Relaxed structures from a DFT study of Ge on In's site in InN (P63mc)

They can include metastable forms and reference structures, such as a clean host or a free molecule. Learned potentials proposed many of the starting structures, and made any amorphous part.

A periodic cell (GeIn35N36, charge +1), relaxed in r2SCAN:
72
Lattice="10.6423 0 0 5.3212 9.2165 0 0 0 11.4437" pbc="T T T"
Ge 10.649 2.052 0.001
In 10.653 8.199 0.001
N 10.644 2.047 1.92
N 8.869 5.117 2.149
N 7.095 8.189 2.149
N 3.549 2.049 2.152
N 7.098 2.049 2.151
N 5.322 5.118 2.163
N 12.42 5.117 2.152
N 10.645 8.191 2.166
N 14.195 8.19 2.152
In 1.771 1.024 2.799
In 8.874 1.025 2.803
In 10.643 4.09 2.802
In 5.323 1.023 2.853
In 3.55 4.095 2.861
In 7.095 4.096 2.858
In 5.324 7.165 2.859
In 8.87 7.166 2.853
In 12.418 7.167 2.853
N 1.769 1.033 4.969
N 5.329 1.032 5.026
N 8.889 1.034 4.973
N 3.551 4.096 5.032
N 7.109 4.096 5.029
N 10.651 4.085 4.971
N 5.329 7.177 5.029
N 8.873 7.169 5.026
N 12.429 7.168 5.026
In 3.544 2.044 5.709
In 7.115 2.045 5.71
In 10.652 2.051 5.697
In 5.331 5.124 5.706
In 8.889 5.117 5.708
In 12.412 5.117 5.711
In 7.104 8.21 5.709
In 10.651 8.196 5.707
In 14.198 8.209 5.71
N 3.53 2.033 7.898
N 7.115 2.033 7.899
N 10.644 2.044 7.855
N 5.323 5.116 7.875
N 8.889 5.107 7.896
N 12.399 5.108 7.898
N 7.097 8.21 7.897
N 10.644 8.189 7.879
N 14.19 8.21 7.898
In 1.745 1.038 8.594
In 5.322 1.018 8.564
In 8.899 1.037 8.594
In 3.551 4.094 8.559
In 7.095 4.094 8.559
In 10.643 4.059 8.592
In 5.322 7.163 8.56
In 8.872 7.167 8.562
In 12.415 7.168 8.565
N 5.329 1.034 10.744
N 3.559 4.102 10.729
N 7.104 4.102 10.729
N 5.332 7.17 10.73
N 8.874 7.171 10.744
N 12.431 7.17 10.745
N 1.589 1.143 10.822
N 9.068 1.138 10.823
N 10.653 3.875 10.821
In 3.539 2.075 11.438
In 7.122 2.073 11.437
In 5.332 5.125 11.436
In 8.872 5.101 11.435
In 12.435 5.098 11.437
In 7.08 8.204 11.435
In 14.226 8.201 11.437

A periodic cell (GeIn69N70, charge +1), relaxed in r2SCAN:
140
Lattice="10.6423 6.1444 -5.7219 3.5474 12.2887 5.7219 12.4161 -3.0722 5.7219" pbc="T T T"
N 10.644 8.194 -3.811
N 8.879 5.127 -3.575
N 12.413 5.124 -3.577
In 7.098 4.101 -2.885
In 10.645 4.089 -2.874
In 8.881 7.176 -2.92
In 12.407 7.174 -2.923
N 8.884 7.177 -0.752
N 12.401 7.177 -0.756
N 10.643 10.223 -0.756
N 7.097 4.099 -0.716
N 10.648 4.091 -0.706
N 14.205 4.097 -0.706
N 17.788 4.104 -0.704
N 15.963 7.167 -0.717
N 14.193 10.242 -0.715
N 12.415 13.313 -0.717
N 1.574 1.138 -0.635
In 7.074 2.049 -0.028
In 10.639 2.042 -0.01
In 14.184 2.047 -0.011
In 3.51 2.065 -0.02
In 5.322 5.121 -0.025
In 8.874 5.126 -0.033
In 12.422 5.129 -0.034
In 15.986 5.121 -0.022
In 19.552 5.141 -0.015
In 7.103 8.194 -0.034
In 10.644 8.193 -0.013
In 14.184 8.189 -0.036
In 17.735 8.193 -0.023
In 8.88 11.266 -0.034
In 12.41 11.261 -0.035
In 15.969 11.268 -0.023
In 14.188 14.335 -0.022
N 7.09 2.048 2.143
N 17.738 2.049 2.149
N 3.539 2.051 2.141
N 1.772 5.113 2.141
N 5.322 5.122 2.145
N 8.876 5.122 2.141
N 12.418 5.126 2.139
N 19.522 5.126 2.146
N 7.099 8.198 2.14
N 14.184 8.188 2.137
N 17.734 8.189 2.148
N 21.286 8.189 2.145
N 8.874 11.264 2.139
N 12.409 11.263 2.137
N 15.963 11.265 2.15
N 19.515 11.263 2.148
N 14.184 14.337 2.148
N 17.737 14.342 2.148
N 5.328 -1.026 2.155
N 10.657 2.036 2.172
N 14.17 2.034 2.172
N 15.964 5.116 2.152
N 10.643 8.193 2.151
N 10.638 14.34 2.153
In 5.318 1.024 2.835
In 8.863 1.027 2.834
In 15.965 1.026 2.834
In 3.553 4.1 2.841
In 7.099 4.098 2.833
In 10.65 4.095 2.834
In 14.184 4.093 2.834
In 17.742 4.098 2.836
In 5.324 7.172 2.832
In 8.867 7.168 2.844
In 12.417 7.169 2.847
In 15.957 7.168 2.841
In 19.505 7.175 2.847
In 23.058 7.159 2.799
In 7.097 10.248 2.833
In 10.643 10.241 2.847
In 14.184 10.238 2.827
In 17.738 10.239 2.836
In 21.287 10.243 2.843
In 8.863 13.311 2.835
In 12.413 13.308 2.842
In 15.962 13.316 2.836
In 19.507 13.311 2.845
In 17.741 16.387 2.842
In 12.413 0.988 2.859
N 8.871 1.025 5.003
N 15.961 1.022 5.002
N 7.099 4.094 5.005
N 10.66 4.058 5.009
N 14.17 4.052 5.009
N 17.741 4.096 5.005
N 5.321 7.173 5.004
N 8.864 7.166 5.014
N 12.416 7.162 5.02
N 15.955 7.158 5.019
N 19.509 7.176 5.015
N 3.549 10.242 5.003
N 10.637 10.242 5.02
N 14.183 10.236 5.002
N 17.739 10.236 5.008
N 7.07 10.275 5.009
N 21.293 10.253 5.017
N 8.822 13.317 5.01
N 12.404 13.31 5.02
N 15.96 13.317 5.008
N 19.514 13.314 5.023
N 23.092 13.352 5.019
N 10.844 -1.932 5.089
N 12.415 0.793 5.087
Ge 12.417 -1.024 5.711
In 10.645 2.012 5.704
In 14.185 2.007 5.702
In 8.877 5.108 5.699
In 12.416 5.112 5.707
In 15.953 5.101 5.693
In 7.088 8.206 5.698
In 10.638 8.189 5.709
In 14.187 8.196 5.713
In 17.73 8.192 5.711
In 5.291 11.285 5.703
In 8.862 11.268 5.706
In 12.418 11.26 5.713
In 15.961 11.263 5.676
In 19.507 11.261 5.712
In 23.07 11.284 5.701
In 21.293 14.342 5.702
In 24.872 14.363 5.707
N 15.963 11.265 7.842
N 12.418 5.128 7.877
N 15.96 5.117 7.864
N 10.641 8.191 7.88
N 14.193 8.215 7.895
N 17.733 8.212 7.894
N 12.438 11.256 7.895
N 19.489 11.256 7.894
In 14.188 4.094 8.558
In 12.419 7.177 8.567
In 15.963 7.162 8.555
In 10.651 10.239 8.566
In 14.222 10.259 8.583
In 17.704 10.257 8.58

A periodic cell (GeIn35N36, charge +1), relaxed in HSE06:
72
Lattice="10.6423 0 0 5.3212 9.2165 0 0 0 11.4437" pbc="T T T"
Ge 10.649 2.052 0.001
In 10.653 8.199 0.001
N 10.644 2.047 1.92
N 8.869 5.117 2.149
N 7.095 8.189 2.149
N 3.549 2.049 2.152
N 7.098 2.049 2.151
N 5.322 5.118 2.163
N 12.42 5.117 2.152
N 10.645 8.191 2.166
N 14.195 8.19 2.152
In 1.771 1.024 2.799
In 8.874 1.025 2.803
In 10.643 4.09 2.802
In 5.323 1.023 2.853
In 3.55 4.095 2.861
In 7.095 4.096 2.858
In 5.324 7.165 2.859
In 8.87 7.166 2.853
In 12.418 7.167 2.853
N 1.769 1.033 4.969
N 5.329 1.032 5.026
N 8.889 1.034 4.973
N 3.551 4.096 5.032
N 7.109 4.096 5.029
N 10.651 4.085 4.971
N 5.329 7.177 5.029
N 8.873 7.169 5.026
N 12.429 7.168 5.026
In 3.544 2.044 5.709
In 7.115 2.045 5.71
In 10.652 2.051 5.697
In 5.331 5.124 5.706
In 8.889 5.117 5.708
In 12.412 5.117 5.711
In 7.104 8.21 5.709
In 10.651 8.196 5.707
In 14.198 8.209 5.71
N 3.53 2.033 7.898
N 7.115 2.033 7.899
N 10.644 2.044 7.855
N 5.323 5.116 7.875
N 8.889 5.107 7.896
N 12.399 5.108 7.898
N 7.097 8.21 7.897
N 10.644 8.189 7.879
N 14.19 8.21 7.898
In 1.745 1.038 8.594
In 5.322 1.018 8.564
In 8.899 1.037 8.594
In 3.551 4.094 8.559
In 7.095 4.094 8.559
In 10.643 4.059 8.592
In 5.322 7.163 8.56
In 8.872 7.167 8.562
In 12.415 7.168 8.565
N 5.329 1.034 10.744
N 3.559 4.102 10.729
N 7.104 4.102 10.729
N 5.332 7.17 10.73
N 8.874 7.171 10.744
N 12.431 7.17 10.745
N 1.589 1.143 10.822
N 9.068 1.138 10.823
N 10.653 3.875 10.821
In 3.539 2.075 11.438
In 7.122 2.073 11.437
In 5.332 5.125 11.436
In 8.872 5.101 11.435
In 12.435 5.098 11.437
In 7.08 8.204 11.435
In 14.226 8.201 11.437

A periodic cell (GeIn35N36, net moment 1 μB), relaxed in HSE06:
72
Lattice="10.6423 0 0 5.3212 9.2165 0 0 0 11.4437" pbc="T T T"
Ge 10.652 2.051 0.004
In 10.655 8.198 0.007
N 10.649 2.049 1.917
N 3.553 2.051 2.155
N 7.104 2.051 2.155
N 5.328 5.12 2.17
N 8.873 5.118 2.154
N 12.425 5.117 2.155
N 7.099 8.191 2.154
N 10.649 8.193 2.173
N 14.201 8.191 2.155
In 1.777 1.025 2.804
In 8.878 1.024 2.806
In 10.648 4.092 2.804
In 5.327 1.026 2.857
In 3.554 4.096 2.866
In 7.101 4.096 2.865
In 5.328 7.167 2.865
In 8.873 7.167 2.857
In 12.424 7.167 2.856
N 1.772 1.033 4.974
N 5.331 1.033 5.029
N 8.89 1.033 4.976
N 3.554 4.097 5.036
N 7.109 4.097 5.035
N 10.652 4.087 4.975
N 5.332 7.177 5.034
N 8.876 7.169 5.029
N 12.43 7.169 5.029
In 3.547 2.046 5.714
In 7.117 2.046 5.715
In 10.654 2.052 5.696
In 5.333 5.125 5.712
In 8.89 5.118 5.715
In 12.417 5.118 5.715
In 7.106 8.208 5.714
In 10.654 8.197 5.711
In 14.201 8.208 5.715
N 3.536 2.036 7.902
N 7.12 2.037 7.904
N 10.649 2.048 7.855
N 5.327 5.121 7.882
N 8.894 5.11 7.903
N 12.404 5.111 7.902
N 7.103 8.214 7.902
N 10.649 8.193 7.882
N 14.196 8.214 7.903
In 1.749 1.042 8.596
In 5.327 1.02 8.57
In 8.905 1.041 8.597
In 3.555 4.096 8.565
In 7.099 4.097 8.566
In 10.649 4.061 8.596
In 5.328 7.166 8.566
In 8.879 7.17 8.57
In 12.418 7.171 8.57
N 5.331 1.033 10.75
N 3.558 4.1 10.735
N 7.104 4.101 10.736
N 5.332 7.17 10.736
N 12.431 7.168 10.75
N 1.585 1.143 10.826
N 9.074 1.14 10.827
N 10.653 3.87 10.826
N 8.875 7.17 10.75
In 3.539 2.072 11.441
In 7.125 2.071 11.441
In 5.332 5.124 11.442
In 8.872 5.099 11.441
In 12.435 5.097 11.441
In 7.081 8.202 11.44
In 14.227 8.202 11.441

A periodic cell (GeIn35N36, charge +1), relaxed in DD-RSH-CAM:
72
Lattice="10.6423 0 0 5.3212 9.2165 0 0 0 11.4437" pbc="T T T"
Ge 10.649 2.052 0.001
In 10.653 8.199 0.001
N 10.644 2.047 1.92
N 8.869 5.117 2.149
N 7.095 8.189 2.149
N 3.549 2.049 2.152
N 7.098 2.049 2.151
N 5.322 5.118 2.163
N 12.42 5.117 2.152
N 10.645 8.191 2.166
N 14.195 8.19 2.152
In 1.771 1.024 2.799
In 8.874 1.025 2.803
In 10.643 4.09 2.802
In 5.323 1.023 2.853
In 3.55 4.095 2.861
In 7.095 4.096 2.858
In 5.324 7.165 2.859
In 8.87 7.166 2.853
In 12.418 7.167 2.853
N 1.769 1.033 4.969
N 5.329 1.032 5.026
N 8.889 1.034 4.973
N 3.551 4.096 5.032
N 7.109 4.096 5.029
N 10.651 4.085 4.971
N 5.329 7.177 5.029
N 8.873 7.169 5.026
N 12.429 7.168 5.026
In 3.544 2.044 5.709
In 7.115 2.045 5.71
In 10.652 2.051 5.697
In 5.331 5.124 5.706
In 8.889 5.117 5.708
In 12.412 5.117 5.711
In 7.104 8.21 5.709
In 10.651 8.196 5.707
In 14.198 8.209 5.71
N 3.53 2.033 7.898
N 7.115 2.033 7.899
N 10.644 2.044 7.855
N 5.323 5.116 7.875
N 8.889 5.107 7.896
N 12.399 5.108 7.898
N 7.097 8.21 7.897
N 10.644 8.189 7.879
N 14.19 8.21 7.898
In 1.745 1.038 8.594
In 5.322 1.018 8.564
In 8.899 1.037 8.594
In 3.551 4.094 8.559
In 7.095 4.094 8.559
In 10.643 4.059 8.592
In 5.322 7.163 8.56
In 8.872 7.167 8.562
In 12.415 7.168 8.565
N 5.329 1.034 10.744
N 3.559 4.102 10.729
N 7.104 4.102 10.729
N 5.332 7.17 10.73
N 8.874 7.171 10.744
N 12.431 7.17 10.745
N 1.589 1.143 10.822
N 9.068 1.138 10.823
N 10.653 3.875 10.821
In 3.539 2.075 11.438
In 7.122 2.073 11.437
In 5.332 5.125 11.436
In 8.872 5.101 11.435
In 12.435 5.098 11.437
In 7.08 8.204 11.435
In 14.226 8.201 11.437

A periodic cell (GeIn35N36, net moment 1 μB), relaxed in DD-RSH-CAM:
72
Lattice="10.6423 0 0 5.3212 9.2165 0 0 0 11.4437" pbc="T T T"
Ge 10.652 2.051 0.004
In 10.655 8.198 0.007
N 10.649 2.048 1.914
N 3.553 2.051 2.155
N 7.104 2.051 2.156
N 5.327 5.12 2.17
N 8.873 5.118 2.154
N 12.425 5.117 2.155
N 7.099 8.191 2.154
N 10.649 8.193 2.173
N 14.2 8.191 2.155
In 1.776 1.025 2.801
In 8.878 1.024 2.804
In 10.648 4.092 2.802
In 5.327 1.026 2.857
In 3.554 4.095 2.866
In 7.101 4.096 2.865
In 5.328 7.167 2.864
In 8.873 7.167 2.856
In 12.424 7.167 2.856
N 1.772 1.033 4.973
N 5.332 1.033 5.03
N 8.89 1.034 4.976
N 3.554 4.097 5.036
N 7.11 4.097 5.036
N 10.652 4.087 4.974
N 5.332 7.177 5.035
N 8.876 7.17 5.03
N 12.431 7.169 5.029
In 3.547 2.046 5.713
In 7.117 2.046 5.715
In 10.654 2.052 5.695
In 5.333 5.125 5.712
In 8.89 5.118 5.715
In 12.417 5.118 5.714
In 7.106 8.208 5.714
In 10.654 8.197 5.711
In 14.201 8.208 5.715
N 3.535 2.036 7.903
N 7.12 2.037 7.904
N 10.649 2.048 7.854
N 5.327 5.12 7.882
N 8.894 5.11 7.904
N 12.404 5.11 7.903
N 7.103 8.214 7.903
N 10.649 8.193 7.883
N 14.196 8.214 7.904
In 1.748 1.042 8.596
In 5.327 1.02 8.57
In 8.906 1.042 8.597
In 3.555 4.096 8.565
In 7.099 4.097 8.566
In 10.649 4.059 8.596
In 5.328 7.166 8.566
In 8.878 7.17 8.57
In 12.418 7.17 8.57
N 3.559 4.1 10.735
N 7.104 4.101 10.736
N 5.332 7.17 10.737
N 5.331 1.034 10.75
N 1.584 1.144 10.827
N 9.076 1.141 10.828
N 10.653 3.868 10.827
N 8.875 7.17 10.751
N 12.431 7.169 10.75
In 3.539 2.073 11.441
In 7.126 2.072 11.441
In 5.332 5.124 11.442
In 8.872 5.098 11.441
In 12.436 5.096 11.442
In 7.08 8.203 11.44
In 14.228 8.203 11.441
